Orthorhombic HfRhAs from first principles

The starting structure is a calculated one from the Open Quantum Materials Database.

Our DFT code relaxed the cell in r2SCAN, with our DFT code's soft PAW datasets, plane waves to 500 eV, Gaussian smearing of 0.1 eV. A copy was also relaxed with PBEsol (our DFT code) and the machine-learned potential PET-OMAD-S.

Computing times, on virtual CPUs of a shared AMD EPYC server
Method | k-points | One run
r2SCAN (our DFT code) | 5×8×4 | 2.1 min on 1 CPU
r2SCAN (VASP) | 5×8×4 | not given
PBEsol (our DFT code) | 5×8×4 | 77 s on 1 CPU
r2SCAN+SOC (our DFT code) | 5×8×4 | 94 s on 4 CPUs
MGGAC (VASP) | 5×8×4 | not given
HSE06 (our DFT code) | 5×8×4 | 89 s on 8 CPUs
PET-OMAD-S | n/a | under 1 s on 1 CPU
One run is the wall time to compute the 12-atom cell from scratch, at fixed geometry with those k-points, plus any analysis of its bands, orbitals and charges, which differs between methods.

The density of states is a broadened average over interpolated bands, and can be 20% or more from the value at the Fermi level itself.

The crystal is orthorhombic (Pnma). Its primitive cell in extended XYZ format, in Å:
12
Lattice="6.5781 0 0 0 3.9006 0 0 0 7.5642" pbc="T T T"
As 4.951 0.975 2.865
As 1.627 2.925 4.7
As 4.916 2.925 6.647
As 1.662 0.975 0.918
Rh 4.224 0.975 0.488
Rh 2.354 2.925 7.076
Rh 5.643 2.925 4.27
Rh 0.935 0.975 3.294
Hf 3.486 0.975 5.182
Hf 3.092 2.925 2.382
Hf 6.381 2.925 1.4
Hf 0.197 0.975 6.164

Property | r2SCAN | PBEsol | PET-OMAD-S
Formation energy (eV/atom) | −1.060 | −1.031 | −1.014
Volume per atom (Å³) | 16.17 | 15.88 | 15.92
Bulk modulus (GPa) | n/a | 202 | 185
Density of states within 0.4 eV of E_F (states/eV per atom) | 0.21 | 0.25 | n/a
Shear modulus (GPa) | n/a | 91 | 76
Debye temperature from elasticity (K) | n/a | 358 | 328

It has no band gap in r2SCAN, and the states at the Fermi level are mainly Rh d and Hf d. With 6×10×5 k-points in place of 5×8×4, r2SCAN gives a density of states within 0.4 eV of E_F of 0.24 states/eV per atom.

At 0 K, PBEsol finds no imaginary vibration at the zone centre.